Crystal record: Nb2TaPdSi4 (Pm)

This crystal was modelled from Hf2TiPdSi4 (Pm; itself made from TiSi by substitution) by replacing Hf by Nb, then replacing Ti by Ta.

How was it computed?
Structure relaxed by PBEsol in the program GPAW. Relaxed separately: the machine-learned potential PET-OMat-S and rev-vdW-DF2 (VASP).

Computing times, on virtual CPUs of a shared Intel Xeon server
Method | k-points | One run
PBEsol (GPAW) | 7×10×6 | 1.7 min on 6 CPUs
rev-vdW-DF2 (VASP) | 7×10×6 | not given
MS2 (GPAW) | 7×10×6 | 5 min on 8 CPUs
PET-OMat-S | n/a | under 1 s on 1 CPU
One run is the wall time to compute the 8-atom cell from scratch, at fixed geometry with those k-points, plus any analysis of its bands, orbitals and charges, which differs between methods.

The density of states is a broadened average over interpolated bands, and can be 20% or more from the value at the Fermi level itself.

Where are the atoms?
The crystal is monoclinic (Pm). Its primitive cell in extended XYZ format, in Å:
8
Lattice="5.314 0 -0.4882 0 3.5842 0 -0.6408 0 6.3994" pbc="T T T"
Si 4.52 1.792 3.488
Si 0.441 0 2.671
Si 1.011 0 5.631
Si 3.336 1.792 0.064
Ta 1.806 1.792 3.908
Pd 3.716 0 5.082
Nb 3.117 0 1.972
Nb 0.747 1.792 0.829

What does the calculation predict?
Formation energy (eV/atom): PBEsol gives −0.447, PET-OMat-S gives −0.377, rev-vdW-DF2 gives −0.362
Volume per atom (Å³): PBEsol gives 15.10, PET-OMat-S gives 15.57, rev-vdW-DF2 gives 15.43
Bulk modulus (GPa): PET-OMat-S gives 164
Density of states at E_F (states/eV per atom): PBEsol gives 0.42, rev-vdW-DF2 gives 0.43

It has no band gap in PBEsol. r2SCAN in the program VASP has no result, as it relaxes the parent to another structure.

What is known of its stability?
At 0 K, PET-OMat-S finds no imaginary vibration in a supercell of 64 atoms.